Crystal record: TaNbWVS8 (Pmm2)

TaNbWVS8 was modelled from Ta2WVS8 (Pmm2; itself made from WS2 by substitution) by replacing 50% of the Ta by Nb in an ordered pattern.

How was it computed?
Structure relaxed by r2SCAN+D3(BJ) in our DFT code. Also run on that structure: the hybrid HSE06+D3(BJ) (our DFT code). Relaxed separately: rVV10 (our DFT code).

Computing times, on virtual CPUs of a shared Intel Xeon server
Method | k-points | One run
r2SCAN+D3(BJ) (our DFT code) | 9×3×5 | 2.7 min on 2 CPUs
r2SCAN+D3(BJ) (VASP) | 9×3×5 | not given
rVV10 (our DFT code) | 9×3×5 | 2.3 min on 2 CPUs
r2SCAN+D3(BJ)-ATM (our DFT code) | 9×3×5 | 4.6 min on 1 CPU
HSE06+D3(BJ) (our DFT code) | 9×3×5 | 3.8 min on 8 CPUs
PBEsol+DMFT (w2dynamics) | 10×6×4 | not given
One run is the wall time to compute the 12-atom cell from scratch, at fixed geometry with those k-points, plus any analysis of its bands, orbitals and charges, which differs between methods. DMFT's k-points and times are for primitive cells, which can have fewer atoms, and one run covers its bands and all the iterations of its loop.

r2SCAN+D3(BJ) tends to overstate a metal's moments. The formation energy's elemental references include the S8 molecule. HSE06+D3(BJ) tends to make a metal's bands too wide and its moments too large, so a GGA is often nearer to measurement. The density of states is a broadened average over interpolated bands, and can be 20% or more from the value at the Fermi level itself. The spins were started parallel, and another order may lie lower.

Where are the atoms?
Orthorhombic, Pmm2 (No. 25), with a = 3.263 Å, b = 12.196 Å, c = 5.644 Å
S 2h (1/2, 0.3739, 0.839), 2h (1/2, 0.1286, 0.162), 2g (0, 0.3767, 0.327), 2g (0, 0.1249, 0.673)
V 1d (1/2, 1/2, 0.167)
Nb 1a (0, 0, 0.327)
Ta 1b (0, 1/2, 0.664)
W 1c (1/2, 0, 0.840)

What does the calculation predict?
Property | r2SCAN+D3(BJ) | HSE06+D3(BJ) | rVV10
Formation energy (eV/atom) | −1.169 | n/a | −1.046
Spin moment per atom (μB) | 0.20 | 0.21 | 0.15
Volume per atom (Å³) | 18.72 | n/a | 19.28
Density of states within 0.4 eV of E_F (states/eV per atom) | 0.30 | 0.13 | 0.45

It has no band gap in r2SCAN+D3(BJ), and the states at the Fermi level are mainly Nb d, W d and S p. It has none in HSE06+D3(BJ) either. With 12×4×7 k-points in place of 9×3×5, r2SCAN+D3(BJ) gives a spin moment per atom of 0.17 μB. LDA in the program VASP disagrees on the density of states within 0.4 eV of E_F, giving 0.61 states/eV per atom. Dynamical mean-field theory (PBEsol+DMFT in w2dynamics; U = 3 eV and J = 0.48 eV on Nb d; U = 4.9 eV and J = 0.64 eV on V d; a static U of 3 eV on S p) describes the paramagnet at 600 K. Such results depend on U and J, and some true Mott insulators stay metals. The paramagnet is a metal whose quasiparticles are damped, so its mass enhancement is rough. It has a mass enhancement of 1.6 and unscreened d moments of up to 0.9 μB.